Relaxed structures from a DFT study of Mg on Zn's site in ZnTe (F-43m)

They can include metastable forms and reference structures, such as a clean host or a free molecule. Learned potentials proposed many of the starting structures, and made any amorphous part.

A periodic cell (MgTe27Zn26), relaxed in r2SCAN+rVV10:
54
Lattice="9.1221 0 -9.1221 0 9.1221 -9.1221 9.1221 9.1221 0" pbc="T T T"
Te 10.698 10.698 -16.666
Te 13.682 13.678 -16.72
Te 16.66 16.658 -16.66
Zn 9.127 6.072 -15.181
Zn 12.177 9.126 -15.186
Zn 15.206 12.167 -15.202
Te 10.643 7.6 -13.679
Te 7.598 10.641 -13.683
Te 13.685 10.643 -13.682
Te 10.646 13.675 -13.687
Te 16.721 13.679 -13.68
Te 13.683 16.718 -13.683
Zn 6.084 6.087 -12.159
Zn 12.165 6.085 -12.162
Zn 9.121 9.13 -12.161
Zn 12.164 12.165 -12.161
Zn 9.125 15.188 -12.18
Te 16.664 10.698 -10.702
Te 10.709 16.659 -10.705
Te 10.642 4.561 -10.644
Te 7.6 7.601 -10.642
Te 13.681 7.597 -10.642
Te 4.561 10.644 -10.641
Te 10.642 10.64 -10.642
Te 7.604 13.68 -10.643
Te 13.683 13.68 -10.645
Zn 6.066 3.059 -9.119
Zn 12.174 3.063 -9.123
Zn 3.062 6.072 -9.112
Zn 9.121 6.088 -9.121
Zn 6.081 9.13 -9.12
Zn 12.163 9.127 -9.12
Zn 9.124 12.17 -9.118
Mg 9.121 18.235 -9.124
Te 7.597 4.561 -7.602
Te 4.564 7.601 -7.598
Te 10.641 7.599 -7.602
Te 7.602 10.64 -7.601
Te 13.68 10.641 -7.601
Te 10.643 13.683 -7.598
Zn 6.064 0.009 -6.065
Zn 3.041 3.047 -6.08
Zn 9.114 3.061 -6.068
Zn 6.083 6.086 -6.078
Zn 12.163 6.087 -6.082
Zn 9.123 9.127 -6.079
Te 4.561 4.558 -4.56
Te 7.604 7.596 -4.561
Te 10.644 10.64 -4.561
Zn 3.062 0.012 -3.055
Zn 0.006 3.059 -3.053
Zn 6.068 9.118 -3.056
Zn 6.083 3.047 -3.038
Zn 6.065 6.068 -0.004

A periodic cell (MgTe64Zn63), relaxed in r2SCAN+rVV10:
128
Lattice="-12.1628 0 12.1628 0 12.1628 12.1628 -12.1628 12.1628 0" pbc="T T T"
Zn -3.059 3.06 0.001
Zn -6.081 6.083 0.005
Zn -9.101 9.104 0.004
Zn -6.082 3.043 3.041
Zn -9.122 6.083 3.042
Zn -3.042 6.083 3.041
Zn -6.082 9.124 3.042
Zn -3.062 0.004 3.06
Zn -0.004 3.061 3.058
Zn -12.161 9.104 3.062
Zn -9.105 12.164 3.06
Te -4.561 4.56 4.562
Te -7.602 7.601 4.561
Te -10.643 10.642 4.562
Te -13.684 13.682 4.562
Zn -6.082 0.008 6.082
Zn -9.122 3.043 6.081
Zn -3.042 3.043 6.082
Zn -12.158 6.083 6.083
Zn -6.081 6.085 6.082
Zn -0.006 6.08 6.078
Zn -15.205 9.123 6.081
Zn -9.122 9.124 6.081
Zn -3.041 9.123 6.081
Zn -12.164 12.167 6.083
Zn -6.082 12.161 6.081
Te -7.602 4.56 7.602
Te -10.642 7.601 7.602
Te -4.561 7.601 7.603
Te -13.685 10.64 7.6
Te -7.602 10.64 7.602
Te -16.724 13.682 7.603
Te -10.641 13.684 7.601
Te -13.684 16.722 7.602
Zn -9.102 0.005 9.103
Zn -6.082 3.044 9.122
Zn -12.161 3.06 9.105
Zn -15.205 6.081 9.121
Zn -9.122 6.083 9.122
Zn -3.041 6.083 9.122
Zn -18.245 9.122 9.121
Zn -12.165 9.124 9.121
Zn -6.082 9.123 9.122
Zn -15.204 12.163 9.122
Zn -9.122 12.165 9.121
Zn -3.06 12.159 9.101
Zn -12.162 15.206 9.122
Te -10.643 4.56 10.644
Te -13.685 7.599 10.641
Te -7.602 7.6 10.642
Te -16.727 10.64 10.642
Te -10.642 10.64 10.643
Te -4.563 10.64 10.643
Te -19.764 13.682 10.642
Te -13.684 13.682 10.642
Te -7.601 13.683 10.641
Te -16.724 16.723 10.643
Te -10.642 16.724 10.642
Te -13.683 19.762 10.641
Zn -9.106 3.061 12.161
Zn -12.164 6.086 12.163
Zn -6.083 6.082 12.158
Zn -15.205 9.124 12.161
Zn -9.122 9.123 12.164
Zn -3.062 9.102 12.159
Zn -18.243 12.167 12.164
Zn -12.163 12.165 12.163
Zn -6.083 12.166 12.163
Zn -15.204 15.206 12.165
Zn -9.122 15.206 12.161
Zn -12.162 18.247 12.164
Mg -12.164 24.317 12.161
Te -13.683 4.56 13.683
Te -16.724 7.601 13.685
Te -10.641 7.598 13.685
Te -19.764 10.642 13.684
Te -13.683 10.64 13.684
Te -7.6 10.639 13.684
Te -22.752 13.736 13.738
Te -16.725 13.684 13.686
Te -10.642 13.682 13.684
Te -4.562 13.682 13.684
Te -19.755 16.732 13.682
Te -13.684 16.724 13.685
Te -7.602 16.722 13.684
Te -16.735 19.75 13.682
Te -10.641 19.762 13.685
Te -13.743 22.743 13.741
Zn -9.122 6.082 15.204
Zn -12.162 9.123 15.204
Zn -6.081 9.122 15.204
Zn -15.204 12.166 15.204
Zn -9.122 12.163 15.204
Zn -18.246 15.206 15.205
Zn -12.164 15.206 15.204
Zn -15.205 18.246 15.205
Te -13.684 7.6 16.723
Te -16.724 10.64 16.725
Te -10.641 10.639 16.726
Te -19.755 13.68 16.734
Te -13.684 13.682 16.726
Te -7.602 13.682 16.724
Te -22.806 16.731 16.734
Te -16.724 16.721 16.724
Te -10.642 16.723 16.724
Te -19.765 19.763 16.723
Te -13.682 19.751 16.736
Te -16.736 22.804 16.735
Zn -9.121 9.123 18.244
Zn -12.162 12.166 18.244
Zn -21.285 15.206 18.243
Zn -15.205 15.206 18.245
Zn -18.244 18.247 18.244
Te -22.804 19.745 19.749
Te -13.682 10.639 19.763
Te -16.734 13.68 19.754
Te -10.642 13.683 19.765
Te -19.764 16.721 19.765
Te -13.682 16.732 19.755
Te -16.723 19.763 19.766
Te -19.753 22.805 19.753
Zn -12.161 9.1 21.261
Zn -18.244 15.205 21.284
Zn -21.283 18.245 21.285
Te -13.741 13.735 22.748
Te -22.746 22.742 22.746
Te -16.734 16.732 22.807
Te -19.753 19.751 22.807

A periodic cell (MgTe27Zn26), relaxed in HSE06:
54
Lattice="9.1221 0 -9.1221 0 9.1221 -9.1221 9.1221 9.1221 0" pbc="T T T"
Te 10.68 10.681 -16.684
Te 13.682 13.678 -16.722
Te 16.678 16.677 -16.678
Zn 9.125 6.076 -15.187
Zn 12.172 9.128 -15.192
Te 10.642 7.601 -13.683
Te 7.6 10.639 -13.684
Te 13.684 10.641 -13.682
Te 10.644 13.677 -13.686
Te 16.722 13.679 -13.681
Te 13.682 16.72 -13.683
Zn 9.125 3.055 -12.171
Zn 6.084 6.087 -12.159
Zn 12.162 6.087 -12.16
Zn 9.122 9.129 -12.161
Zn 12.163 12.165 -12.16
Te 16.683 10.681 -10.683
Te 10.69 16.676 -10.687
Te 10.641 4.558 -10.642
Te 7.6 7.602 -10.641
Te 13.684 7.598 -10.642
Te 4.56 10.641 -10.642
Te 10.641 10.64 -10.64
Te 7.603 13.682 -10.642
Te 13.683 13.679 -10.643
Zn 6.071 3.055 -9.12
Zn 12.171 3.056 -9.121
Zn 3.056 6.076 -9.116
Zn 9.121 6.088 -9.121
Zn 15.192 6.074 -9.123
Zn 6.081 9.13 -9.119
Zn 12.163 9.127 -9.12
Zn 9.124 12.171 -9.119
Mg 9.121 18.235 -9.123
Te 7.6 4.558 -7.603
Te 4.56 7.6 -7.6
Te 10.641 7.599 -7.602
Te 7.604 10.639 -7.601
Te 13.683 10.64 -7.602
Te 10.643 13.684 -7.6
Zn 6.069 0.007 -6.069
Zn 3.041 3.046 -6.08
Zn 9.118 3.055 -6.072
Zn 6.084 6.087 -6.08
Zn 12.162 6.087 -6.082
Zn 9.124 9.127 -6.078
Zn 6.084 12.166 -6.081
Te 4.561 4.559 -4.56
Te 7.604 7.597 -4.559
Te 10.643 10.639 -4.559
Zn 3.056 0.008 -3.051
Zn 9.125 6.072 -3.052
Zn 6.073 9.123 -3.05
Zn 6.084 3.046 -3.037

A periodic cell (MgTe27Zn26), relaxed in DD-RSH-CAM:
54
Lattice="9.1221 0 -9.1221 0 9.1221 -9.1221 9.1221 9.1221 0" pbc="T T T"
Te 10.678 10.679 -16.687
Te 13.682 13.679 -16.719
Te 16.678 16.678 -16.678
Zn 9.126 6.074 -15.187
Zn 12.172 9.126 -15.191
Te 10.642 7.601 -13.68
Te 7.6 10.641 -13.682
Te 13.684 10.644 -13.682
Te 10.647 13.677 -13.686
Te 16.719 13.68 -13.681
Te 13.683 16.717 -13.683
Zn 6.084 6.087 -12.159
Zn 12.163 6.086 -12.161
Zn 9.122 9.128 -12.161
Zn 12.163 12.165 -12.16
Te 16.685 10.68 -10.68
Te 10.69 16.678 -10.687
Te 10.642 4.561 -10.642
Te 7.601 7.602 -10.641
Te 13.681 7.599 -10.642
Te 4.562 10.642 -10.641
Te 10.641 10.64 -10.641
Te 7.603 13.68 -10.642
Te 13.683 13.68 -10.646
Zn 6.071 3.055 -9.118
Zn 12.171 3.056 -9.123
Zn 3.057 6.074 -9.115
Zn 9.121 6.087 -9.121
Zn 6.082 9.129 -9.12
Zn 12.162 9.127 -9.121
Zn 9.124 12.168 -9.119
Mg 9.121 18.232 -9.124
Te 7.599 4.561 -7.602
Te 4.563 7.601 -7.599
Te 10.641 7.6 -7.602
Te 7.604 10.64 -7.601
Te 13.681 10.641 -7.601
Te 10.643 13.682 -7.6
Zn 6.068 0.009 -6.067
Zn 3.042 3.046 -6.079
Zn 9.117 3.055 -6.072
Zn 6.082 6.086 -6.079
Zn 12.162 6.086 -6.082
Zn 9.124 9.127 -6.08
Zn 6.084 12.166 -6.081
Te 4.561 4.559 -4.56
Te 7.603 7.598 -4.561
Te 10.643 10.641 -4.561
Zn 3.056 0.01 -3.052
Zn 9.123 6.071 -3.053
Zn 6.072 9.122 -3.05
Zn 6.083 3.046 -3.038
Zn 0.004 3.055 -3.049
Zn 6.069 6.072 -0.002
